Relaxed structures: ScGe2SbTe5

A uniaxial stress strained ScGe2SbTe5 along [1-100]. Positive strain is tensile. Indices refer to the conventional cell of the ordered crystal (P3m1). The atoms and the rest of the lattice relaxed, so that the only stress is the imposed one.

ScGe2SbTe5 (P3m1), -1.6% uniaxial strain along [1-100], relaxed in rev-vdW-DF2 (VASP):
{"group": "Cm", "cell": {"a": 7.183, "b": 4.231, "c": 17.143, "beta": 90.5}, "sites": [["Ge", "2a", 0.1668, 0.5, 0.1013], ["Ge", "2a", 0.3341, 0, 0.8965], ["Sb", "2a", 0.0013, 0, 0.6757], ["Sc", "2a", 0, 0, 0.318], ["Te", "2a", 0.1663, 0.5, 0.4094], ["Te", "2a", 0.1664, 0.5, 0.8033], ["Te", "2a", 0.3321, 0, 0.2135], ["Te", "2a", 0.3337, 0, 0.5753], ["Te", "2a", 0.4992, 0.5, 0.007]]}

ScGe2SbTe5 (P3m1), -0.8% uniaxial strain along [1-100], relaxed in rev-vdW-DF2 (VASP):
{"group": "Cm", "cell": {"a": 7.241, "b": 4.222, "c": 17.103, "beta": 90.23}, "sites": [["Ge", "2a", 0.1668, 0.5, 0.1012], ["Ge", "2a", 0.3338, 0, 0.8965], ["Sb", "2a", 0.0008, 0, 0.6758], ["Sc", "2a", 0.4999, 0.5, 0.318], ["Te", "2a", 0.1664, 0.5, 0.4092], ["Te", "2a", 0.1666, 0.5, 0.8033], ["Te", "2a", 0.3327, 0, 0.2136], ["Te", "2a", 0.3335, 0, 0.5755], ["Te", "2a", 0.4996, 0.5, 0.007]]}

ScGe2SbTe5 (P3m1), +0.8% uniaxial strain along [1-100], relaxed in rev-vdW-DF2 (VASP):
{"group": "Cm", "cell": {"a": 7.358, "b": 4.206, "c": 17.02, "beta": 90.24}, "sites": [["Ge", "2a", 0.1679, 0.5, 0.8965], ["Ge", "2a", 0.334, 0, 0.101], ["Sb", "2a", 0.0011, 0, 0.6761], ["Sc", "2a", 0.4996, 0.5, 0.318], ["Te", "2a", 0.1654, 0.5, 0.2136], ["Te", "2a", 0.1669, 0.5, 0.5759], ["Te", "2a", 0.3326, 0, 0.4088], ["Te", "2a", 0.3332, 0, 0.8032], ["Te", "2a", 0.4994, 0.5, 0.0069]]}

ScGe2SbTe5 (P3m1), +1.6% uniaxial strain along [1-100], relaxed in rev-vdW-DF2 (VASP):
{"group": "Cm", "cell": {"a": 7.416, "b": 4.197, "c": 16.987, "beta": 90.49}, "sites": [["Ge", "2a", 0.1745, 0.5, 0.8965], ["Ge", "2a", 0.3383, 0, 0.1011], ["Sb", "2a", 0.0056, 0, 0.676], ["Sc", "2a", 0.4963, 0.5, 0.3181], ["Te", "2a", 0.1593, 0.5, 0.2137], ["Te", "2a", 0.1678, 0.5, 0.5759], ["Te", "2a", 0.3284, 0, 0.4087], ["Te", "2a", 0.3331, 0, 0.8031], ["Te", "2a", 0.4968, 0.5, 0.0069]]}

ScGe2SbTe5 (P3m1), +1.6% uniaxial strain along [1-100], other dimensions held, relaxed in rev-vdW-DF2 (VASP):
{"group": "Cm", "cell": {"a": 7.416, "b": 4.214, "c": 17.063, "beta": 90.0}, "sites": [["Ge", "2a", 0.1705, 0.5, 0.1034], ["Ge", "2a", 0.3342, 0, 0.8991], ["Sb", "2a", 0.0052, 0, 0.3235], ["Sc", "2a", 0.497, 0.5, 0.6824], ["Te", "2a", 0.1616, 0.5, 0.7867], ["Te", "2a", 0.1708, 0.5, 0.4232], ["Te", "2a", 0.3286, 0, 0.5922], ["Te", "2a", 0.3342, 0, 0.1965], ["Te", "2a", 0.4979, 0.5, 0.993]]}
